Relaxed structures: Sn3N4

In Sn3N4, one Sn atom in 12 was replaced by Ga or Ge. All runs used one cell of 28 atoms, in which the atoms and the lattice relaxed.

Ga substituting for Sn in Sn3N4 (P63/m), 1 in 12, spin-polarized, relaxed in PBEsol (VASP):
28
Lattice="0 0 6.8164 8.7132 -0.0323 0 -4.3848 7.6852 0" pbc="T T T"
N -1.469 2.677 0.846
Sn 5.792 1.162 0.862
Sn 2.367 1.809 0.877
N 4.282 2.52 0.86
Sn 4.826 4.488 0.873
N 2.894 5.234 0.864
N -1.486 7.51 0.932
N 6.151 0.122 2.556
N 1.38 2.406 2.556
Sn -0.516 3.244 2.556
N 5.762 5.113 2.556
N -0.054 5.221 2.556
Sn 1.903 5.756 2.556
Ga -1.526 6.463 2.556
Sn 2.367 1.809 4.236
Sn 4.826 4.488 4.239
N 2.894 5.234 4.248
N -1.486 7.51 4.18
Sn 5.792 1.162 4.251
N 4.282 2.52 4.253
N -1.469 2.677 4.266
N 5.971 0.093 5.964
N 1.384 2.257 5.964
Sn -0.464 3.151 5.964
N 0.033 5.122 5.964
N 5.673 5.131 5.964
Sn 1.966 5.756 5.964
Sn -1.476 6.506 5.964

Ge substituting for Sn in Sn3N4 (P63/m), 1 in 12, relaxed in PBEsol (VASP):
28
Lattice="0 0 6.811 8.7394 -0.0209 0 -4.3877 7.5875 0" pbc="T T T"
N -1.462 2.645 0.837
Sn 5.822 1.158 0.864
Sn 2.421 1.837 0.891
N 4.328 2.512 0.869
Sn 4.845 4.476 0.862
N 2.879 5.122 0.87
N -1.476 7.399 0.987
N 6.182 0.115 2.554
N 1.408 2.435 2.554
Sn -0.517 3.185 2.554
N -2.976 5.192 2.554
N -0.101 5.171 2.554
Sn 1.874 5.657 2.554
Ge -1.507 6.361 2.554
N -1.476 7.399 4.121
Sn 5.822 1.158 4.244
Sn 2.421 1.837 4.217
N 4.328 2.512 4.239
Sn 4.845 4.476 4.246
N 2.879 5.122 4.238
N -1.462 2.645 4.271
N 5.877 0.076 5.96
N 1.4 2.108 5.96
Sn -0.419 3.067 5.96
N 0.056 5.02 5.96
N 5.645 5.199 5.96
Sn 1.968 5.665 5.96
Sn -1.417 6.404 5.96
